Relaxed structures: Ag2CuInS4

Biaxial strain was applied to Ag2CuInS4 in the (001) plane. Positive strain is tensile. The atoms and the rest of the lattice relaxed, so that the only stress is the imposed one.

Ag2CuInS4 (I-42m), relaxed in PBEsol (VASP):
{"group": "I-42m", "cell": {"a": 5.425, "c": 11.569}, "sites": [["Ag", "4d", 0, 0.5, 0.25], ["Cu", "2b", 0, 0, 0.5], ["In", "2a", 0, 0, 0], ["S", "8i", 0.231, 0.231, 0.3815]]}

Ag2CuInS4 (I-42m), -0.8% biaxial strain in the (001) plane, relaxed in r2SCAN (VASP):
{"group": "I-42m", "cell": {"a": 5.417, "c": 11.888}, "sites": [["Ag", "4d", 0, 0.5, 0.25], ["Cu", "2a", 0, 0, 0], ["In", "2b", 0, 0, 0.5], ["S", "8i", 0.2322, 0.2322, 0.1169]]}

Ag2CuInS4 (I-42m), -0.8% biaxial strain in the (001) plane, relaxed in PBEsol (VASP):
{"group": "I-42m", "cell": {"a": 5.382, "c": 11.701}, "sites": [["Ag", "4d", 0, 0.5, 0.25], ["Cu", "2b", 0, 0, 0.5], ["In", "2a", 0, 0, 0], ["S", "8i", 0.2308, 0.2308, 0.6185]]}

Ag2CuInS4 (I-42m), +0.8% biaxial strain in the (001) plane, relaxed in r2SCAN (VASP):
{"group": "I-42m", "cell": {"a": 5.505, "c": 11.62}, "sites": [["Ag", "4d", 0, 0.5, 0.25], ["Cu", "2a", 0, 0, 0], ["In", "2b", 0, 0, 0.5], ["S", "8i", 0.2327, 0.2327, 0.1169]]}

Ag2CuInS4 (I-42m), +0.8% biaxial strain in the (001) plane, relaxed in PBEsol (VASP):
{"group": "I-42m", "cell": {"a": 5.469, "c": 11.433}, "sites": [["Ag", "4d", 0, 0.5, 0.25], ["Cu", "2a", 0, 0, 0], ["In", "2b", 0, 0, 0.5], ["S", "8i", 0.2313, 0.2313, 0.1185]]}

Ag2CuInS4 (I-42m), +1.6% biaxial strain in the (001) plane, relaxed in r2SCAN (VASP):
{"group": "I-42m", "cell": {"a": 5.548, "c": 11.484}, "sites": [["Ag", "4d", 0, 0.5, 0.25], ["Cu", "2a", 0, 0, 0], ["In", "2b", 0, 0, 0.5], ["S", "8i", 0.2329, 0.2329, 0.1168]]}

Ag2CuInS4 (I-42m), +1.6% biaxial strain in the (001) plane, relaxed in PBEsol (VASP):
{"group": "I-42m", "cell": {"a": 5.513, "c": 11.299}, "sites": [["Ag", "4d", 0, 0.5, 0.25], ["Cu", "2b", 0, 0, 0.5], ["In", "2a", 0, 0, 0], ["S", "8i", 0.2315, 0.2315, 0.6186]]}

Ag2CuInS4 (I-42m), +1.6% biaxial strain in the (001) plane, other dimensions held, relaxed in r2SCAN (VASP):
{"group": "I-42m", "cell": {"a": 5.548, "c": 11.754}, "sites": [["Ag", "4d", 0, 0.5, 0.25], ["Cu", "2a", 0, 0, 0], ["In", "2b", 0, 0, 0.5], ["S", "8i", 0.2332, 0.2332, 0.1164]]}

Ag2CuInS4 (I-42m), +1.6% biaxial strain in the (001) plane, other dimensions held, relaxed in PBEsol (VASP):
{"group": "I-42m", "cell": {"a": 5.513, "c": 11.567}, "sites": [["Ag", "4d", 0, 0.5, 0.25], ["Cu", "2a", 0, 0, 0], ["In", "2b", 0, 0, 0.5], ["S", "8i", 0.2316, 0.2316, 0.1182]]}
